Crystal record: Na2CrGe3O9 (P1)

The starting structure is that of K2SnSi3O9 (P63/m), with Sn replaced by Cr, Si replaced by Ge, and K replaced by Na.

VASP relaxed the atoms and the lattice in PBE+U, with PBE PAW potentials (O, Na_pv, Cr_pv, Ge_d), a 520 eV cutoff, Gaussian smearing of 0.05 eV, U = 3.7 eV on Cr d and 4×4×2 k-points along the computed cell's own vectors. r2SCAN was run once at that geometry, with no U, from the same starting spins. Its potential for Cr has the 3p shell in the core. The spins are collinear and spin–orbit coupling is left out, so no moment has an orbital part. An atom's moment is the part within a sphere round it, so the atoms' moments needn't add up to the cell's. In a test, such moments on V to Ni lay typically 0.2 to 0.4 μB from measured ordered moments. In a test, a search of spin orders like the one below ended with antiparallel spins for three in four known antiferromagnets, and with parallel ones for seven in eight ferromagnets.

Computing times, on virtual CPUs of a shared server
Method | k-points | Work | Runs | Total CPU time
PBE+U (VASP) | 4×4×2 | 1 cell of 30 atoms, relaxed | 40 | 48 h
r2SCAN (VASP) | 4×4×2 | 1 cell of 30 atoms, fixed geometry | 1 | 2.7 h
A total includes any relaxation, mostly from another method's geometry, and further runs for band edges, spin states, other properties or references, whose cells and meshes can differ.

The PBE+U formation energy is against the pure elements, each relaxed by the same method but with no U on Cr. It includes the fitted corrections of Wang et al. (2021) that the Materials Project uses: −0.687 eV for each O and −1.999 eV for each Cr. In a test on known compounds, such values lay typically 0.05 eV per atom from measured enthalpies, and over 0.18 in one case of ten. It doesn't show whether the crystal is stable against other compounds.

The crystal is triclinic (P1). Its 30-atom cell in extended XYZ format, in Å:
30
Lattice="6.8766 0.1155 -0.1839 -3.3383 5.4905 0.1636 -0.2845 0.128 10.3153" pbc="T T T"
O -1.805 5.401 9.734
O 0.867 1.208 3.991
O 4.292 4.087 4.492
O 5.885 0.934 8.406
O 2.702 4.143 9.442
O 2.218 5.204 3.595
O 5.065 0.339 0.542
O 2.392 4.522 6.289
O -1.028 1.641 5.79
O -2.624 4.793 1.872
O 0.566 1.588 0.837
O 1.044 0.524 6.685
O -1.701 3.256 7.767
O 3.059 0.154 2.416
O 2.169 2.855 2.339
O 1.098 2.872 7.944
O 0.201 5.577 7.864
O 4.968 2.474 2.506
Na 3.501 2.373 6.063
Na -0.163 3.84 0.883
Na 3.286 1.857 9.447
Na -0.237 3.354 4.239
Cr -3.477 5.552 5.315
Cr 3.251 5.733 10.288
Ge 4.745 0.745 2.233
Ge 1.75 4.623 7.952
Ge -0.343 2.001 7.412
Ge 3.606 3.728 2.871
Ge 1.511 1.11 2.331
Ge -1.483 4.982 8.047

Spin moments in μB, in the same order of atoms:
PBE+U: −0.02 −0.04 −0.04 0.00 −0.07 −0.01 −0.03 −0.04 −0.04 0.00 −0.07 −0.01 0.00 0.00 0.00 0.00 0.00 0.00 0.00 0.00 0.00 0.00 2.12 2.16 0.00 0.02 0.01 0.01 0.02 0.00
r2SCAN: −0.02 −0.04 −0.04 0.01 −0.08 0.00 −0.02 −0.04 −0.04 0.01 −0.08 0.00 0.00 0.00 0.00 0.00 0.00 0.00 0.00 0.00 0.00 0.00 2.06 2.11 0.01 0.02 0.02 0.02 0.02 0.01

Property | Method and value
Net spin moment of the 30-atom cell | PBE+U gives 4.00 μB, r2SCAN gives 4.00 μB
Formation energy | PBE+U gives −2.079 eV/atom
Volume | PBE+U gives 13.10 Å³ per atom

In PBE+U the state given has parallel spins, and a gap at the computed k-points. Its spins started with sizes of 4 μB on Cr. The crystal was first relaxed from a start with parallel spins, and one other pattern of signs was then tried at that geometry. The first state was taken further. The other had antiparallel spins that cancel, and lay 62 meV per atom of Cr above it. An order that wasn't tried may lie lower. While the symmetry was kept, the lowest of these states had partly filled d levels and no gap. So it was relaxed again with no symmetry, which lets the d orbitals fill otherwise. That lowered it by 44 meV per atom, and gave the structure and values here. The orders weren't compared again. Any distortions of under 0.02 Å were then averaged out. The crystal started in the space group P63/m and ended in P1. That change may belong to this one state at 0 K, and need not be seen in a sample.